Crystal record: MgFe3Cr8O16 (P-4m2)

The starting structure is Materials Project mp-1222099.

VASP relaxed the atoms and the lattice in PBE+U, with PBE PAW potentials (O, Mg, Cr_pv, Fe_pv), a 520 eV cutoff, Gaussian smearing of 0.05 eV, U = 3.7 eV on Cr d, U = 5.3 eV on Fe d and 4×4×3 k-points along the computed cell's own vectors. r2SCAN was run once at that geometry, with no U, from the same starting spins. Its potential for Cr has the 3p shell in the core. The spins are collinear and spin–orbit coupling is left out, so no moment has an orbital part. An atom's moment is the part within a sphere round it, so the atoms' moments needn't add up to the cell's. In a test, such moments on V to Ni lay typically 0.2 to 0.4 μB from measured ordered moments. In a test, a search of spin orders like the one below ended with antiparallel spins for three in four known antiferromagnets, and with parallel ones for seven in eight ferromagnets.

Computing times, on virtual CPUs of a shared server
Method | k-points | Work | Runs | Total CPU time
PBE+U (VASP) | 4×4×3 | 1 cell of 28 atoms, relaxed | 6 | 12 h
r2SCAN (VASP) | 4×4×3 | 1 cell of 28 atoms, fixed geometry | 1 | 81 min
A total includes any relaxation, mostly from another method's geometry, and further runs for band edges, spin states, other properties or references, whose cells and meshes can differ.

The PBE+U formation energy is against the pure elements, each relaxed by the same method but with no U on Cr or Fe. It includes the fitted corrections of Wang et al. (2021) that the Materials Project uses: −0.687 eV for each O, −1.999 eV for each Cr and −2.256 eV for each Fe. In a test on known compounds, such values lay typically 0.05 eV per atom from measured enthalpies, and over 0.18 in one case of ten. It doesn't show whether the crystal is stable against other compounds.

The crystal is tetragonal, P-4m2 (No. 115), with a = 6.020 Å, c = 8.553 Å. These and the sites are of the conventional cell, and the computed one has 28 atoms.

Element | Site | Position | Spin moment in PBE+U (μB) | Spin moment in r2SCAN (μB)
O | 4j | 0.2758, 0, 0.1383 | −0.05 | −0.06
O | 4k | 1/2, 0.2284, 0.3637 | −0.03 | 0.00
O | 4k | 0.2745, 1/2, 0.1110 | −0.05 | −0.06
O | 4j | 0, 0.2252, 0.3886 | −0.05 | −0.06
Mg | 1c | 1/2, 1/2, 1/2 | 0.01 | 0.01
Cr | 4j | 0.2504, 0, 0.3751 | 2.96 | 2.92
Cr | 4k | 1/2, 0.2504, 0.1256 | 2.95 | 2.92
Fe | 1a | 0, 0, 0 | −3.70 | −3.58
Fe | 2g | 0, 1/2, 0.2500 | −3.70 | −3.59

Net spin moment of the 28-atom cell: PBE+U gives 12.00 μB, r2SCAN gives 12.00 μB
Formation energy: PBE+U gives −2.289 eV/atom
Volume: PBE+U gives 11.07 Å³ per atom

In PBE+U the state given has antiparallel spins that don't cancel, and a gap at the computed k-points. Its spins started with sizes of 4 μB on Cr and 5 μB on Fe. The crystal was first relaxed from a start with parallel spins, and two other patterns of signs were then tried at that geometry. The lower lay 13 meV per atom of Cr or Fe below the first state, so it was relaxed in its turn and is the one given. The first had parallel spins, with a net moment of 36.00 μB for this cell. An order that wasn't tried may lie lower. The relaxation kept the symmetry of the atoms and their starting spins. Any distortions of under 0.02 Å were then averaged out.